Relaxed structures: Ge3Si3N8

A uniaxial stress strained Ge3Si3N8 along [100]. Positive strain is tensile. Indices refer to the conventional cell of the ordered crystal (C2). On the cubic axes of the simpler crystal in which Si and Ge aren't told apart, [100] is of the type <110>. The atoms and the rest of the lattice relaxed, so that the only stress is the imposed one.

Ge3Si3N8 (C2), +1.2% uniaxial strain along [100], relaxed in PBE (VASP):
{"group": "C2", "cell": {"a": 9.465, "b": 6.642, "c": 6.661, "beta": 134.26}, "sites": [["Ge", "2a", 0, 0.1341, 0], ["Ge", "4c", 0.1215, 0.7477, 0.372], ["N", "4c", 0.038, 0.9728, 0.815], ["N", "4c", 0.0387, 0.5186, 0.7534], ["N", "4c", 0.215, 0.2164, 0.692], ["N", "4c", 0.2235, 0.2921, 0.2482], ["Si", "2b", 0, 0.3665, 0.5], ["Si", "4c", 0.2496, 0.0021, 0.8796]]}

Ge3Si3N8 (C2), +2.4% uniaxial strain along [100], relaxed in PBE (VASP):
{"group": "C2", "cell": {"a": 9.471, "b": 6.601, "c": 6.703, "beta": 133.93}, "sites": [["Ge", "2a", 0, 0.1336, 0], ["Ge", "4c", 0.1224, 0.748, 0.3742], ["N", "4c", 0.0387, 0.9728, 0.8154], ["N", "4c", 0.0396, 0.5184, 0.7538], ["N", "4c", 0.215, 0.2165, 0.6912], ["N", "4c", 0.2227, 0.292, 0.2481], ["Si", "2b", 0, 0.3662, 0.5], ["Si", "4c", 0.2495, 0.5023, 0.1191]]}

Ge3Si3N8 (C2), +3.6% uniaxial strain along [100], relaxed in PBE (VASP):
{"group": "C2", "cell": {"a": 9.477, "b": 6.561, "c": 6.745, "beta": 133.61}, "sites": [["Ge", "2a", 0, 0.1332, 0], ["Ge", "4c", 0.1232, 0.7482, 0.3761], ["N", "4c", 0.0393, 0.9728, 0.816], ["N", "4c", 0.0403, 0.5183, 0.7541], ["N", "4c", 0.215, 0.2167, 0.6904], ["N", "4c", 0.222, 0.2919, 0.248], ["Si", "2b", 0, 0.3659, 0.5], ["Si", "4c", 0.2487, 0.5026, 0.1179]]}

Ge3Si3N8 (C2), +3.6% uniaxial strain along [100], other dimensions held, relaxed in PBE (VASP):
{"group": "C2", "cell": {"a": 9.458, "b": 6.686, "c": 6.738, "beta": 133.54}, "sites": [["Ge", "2a", 0, 0.1331, 0], ["Ge", "4c", 0.122, 0.7483, 0.3749], ["N", "4c", 0.0393, 0.9714, 0.8169], ["N", "4c", 0.0407, 0.5198, 0.7534], ["N", "4c", 0.214, 0.215, 0.6896], ["N", "4c", 0.2212, 0.2934, 0.2473], ["Si", "2b", 0, 0.3661, 0.5], ["Si", "4c", 0.2488, 0.5024, 0.119]]}
